Computed properties of Pb3Hg3S4Se2 (P3m1)

This crystal was modelled from Cd3Zn3S4Se2 (P3m1; itself made from ZnS by substitution) by replacing Zn by Hg, then replacing Cd by Pb.

r2SCAN: meta-GGA DFT (our DFT code), gave the structure
HSE06: hybrid DFT (our DFT code), relaxed for itself
PBEsol: plane-wave DFT (our DFT code), relaxed for itself

Computing times, on virtual CPUs of a shared AMD EPYC server
Method | k-points | One run
r2SCAN (our DFT code) | 7×7×1 | 63 s on 1 CPU
PBEsol (our DFT code) | 7×7×1 | 30 s on 1 CPU
r2SCAN+D3(BJ) (GPAW) | 7×7×1 | not given
HSE06 (our DFT code) | 4×4×1 | 71 s on 2 CPUs
B3PW91 (VASP) | 4×4×1 | not given
One run is the wall time to compute the 12-atom cell from scratch, at fixed geometry with those k-points, plus any analysis of its bands, orbitals and charges, which differs between methods. Semilocal runs correct the energies, forces and stresses of HSE06 (our DFT code) and B3PW91 (VASP) for a coarse k-mesh, and a single run's time leaves them out.

A machine-learned potential finds that this structure, once disturbed, distorts and gains at least 41 meV per atom. Spin-orbit coupling is left out of the properties listed below, though the crystal holds Hg and Pb. The formation energy's elemental references include the S8 molecule. The HSE06 k-mesh is coarse, which can put its gap about 0.1 eV off.

The crystal is trigonal, P3m1 (No. 156), with a = 4.312 Å, c = 23.618 Å. Its sites are S 1b (1/3, 2/3, 0.4460), 1c (2/3, 1/3, 0.6307), 1b (1/3, 2/3, 0.7719), 1c (2/3, 1/3, 0.9536); Hg 1c (2/3, 1/3, 0.1816), 1b (1/3, 2/3, 0.3339), 1b (1/3, 2/3, 0.6594); Se 1b (1/3, 2/3, 0.1435), 1c (2/3, 1/3, 0.2978); Pb 1b (1/3, 2/3, 0.0080), 1c (2/3, 1/3, 0.4991), 1c (2/3, 1/3, 0.8245).

At 0 K, r2SCAN finds a vibration that is very soft or unstable.

Method | Band gap (eV) | Formation energy (eV/atom) | Volume per atom (Å³) | Harmonic-mean electron mass (m_e)
r2SCAN | 0.37 | −0.339 | 31.70 | 0.169
HSE06 | 0.82 | −0.319 | 31.80 | 0.189
PBEsol | 0.16 | −0.245 | 30.80 | n/a

In r2SCAN the gap is direct; the valence edge is mainly Se p. The hybrid B3PW91 in the program VASP disagrees on the band gap, giving 1.21 eV.